Relaxed structures: K3TaNb2O9

A uniaxial stress strained K3TaNb2O9 along [010]. Positive strain is tensile. Indices refer to the conventional cell of the ordered crystal (Cmmm). On the cubic axes of the simpler crystal in which Nb and Ta aren't told apart, [010] is of the type <110>. The atoms and the rest of the lattice relaxed, so that the only stress is the imposed one.

K3TaNb2O9 (Cmmm), -1% uniaxial strain along [010], relaxed in PBEsol (VASP):
{"group": "Cmmm", "cell": {"a": 5.664, "b": 16.749, "c": 3.992}, "sites": [["K", "2b", 0, 0.5, 0], ["K", "4i", 0, 0.1671, 0], ["Nb", "4j", 0, 0.3333, 0.5], ["O", "2a", 0, 0, 0], ["O", "4f", 0.25, 0.25, 0.5], ["O", "4i", 0, 0.3332, 0], ["O", "8q", 0.2498, 0.4166, 0.5], ["Ta", "2d", 0, 0, 0.5]]}

K3TaNb2O9 (Cmmm), -0.5% uniaxial strain along [010], relaxed in PBEsol (VASP):
{"group": "Cmmm", "cell": {"a": 5.651, "b": 16.833, "c": 3.99}, "sites": [["K", "2b", 0, 0.5, 0], ["K", "4i", 0, 0.1671, 0], ["Nb", "4j", 0, 0.3333, 0.5], ["O", "2a", 0, 0, 0], ["O", "4f", 0.25, 0.25, 0.5], ["O", "4i", 0, 0.3332, 0], ["O", "8q", 0.2498, 0.4166, 0.5], ["Ta", "2d", 0, 0, 0.5]]}

K3TaNb2O9 (Cmmm), +0.5% uniaxial strain along [010], relaxed in PBEsol (VASP):
{"group": "Cmmm", "cell": {"a": 5.627, "b": 17.002, "c": 3.986}, "sites": [["K", "2b", 0, 0.5, 0], ["K", "4i", 0, 0.1672, 0], ["Nb", "4j", 0, 0.3333, 0.5], ["O", "2a", 0, 0, 0], ["O", "4f", 0.25, 0.25, 0.5], ["O", "4i", 0, 0.3332, 0], ["O", "8q", 0.2498, 0.4166, 0.5], ["Ta", "2d", 0, 0, 0.5]]}

K3TaNb2O9 (Cmmm), +1% uniaxial strain along [010], relaxed in PBEsol (VASP):
{"group": "Cmmm", "cell": {"a": 5.615, "b": 17.087, "c": 3.984}, "sites": [["K", "2b", 0, 0.5, 0], ["K", "4i", 0, 0.1672, 0], ["Nb", "4j", 0, 0.3334, 0.5], ["O", "2a", 0, 0, 0], ["O", "4f", 0.25, 0.25, 0.5], ["O", "4i", 0, 0.3332, 0], ["O", "8q", 0.2498, 0.4166, 0.5], ["Ta", "2d", 0, 0, 0.5]]}

K3TaNb2O9 (Cmmm), +1% uniaxial strain along [010], other dimensions held, relaxed in PBEsol (VASP):
{"group": "Cmmm", "cell": {"a": 5.639, "b": 17.087, "c": 3.987}, "sites": [["K", "2b", 0, 0.5, 0], ["K", "4i", 0, 0.1672, 0], ["Nb", "4j", 0, 0.3334, 0.5], ["O", "2a", 0, 0, 0], ["O", "4f", 0.25, 0.25, 0.5], ["O", "4i", 0, 0.3332, 0], ["O", "8q", 0.2499, 0.4166, 0.5], ["Ta", "2d", 0, 0, 0.5]]}
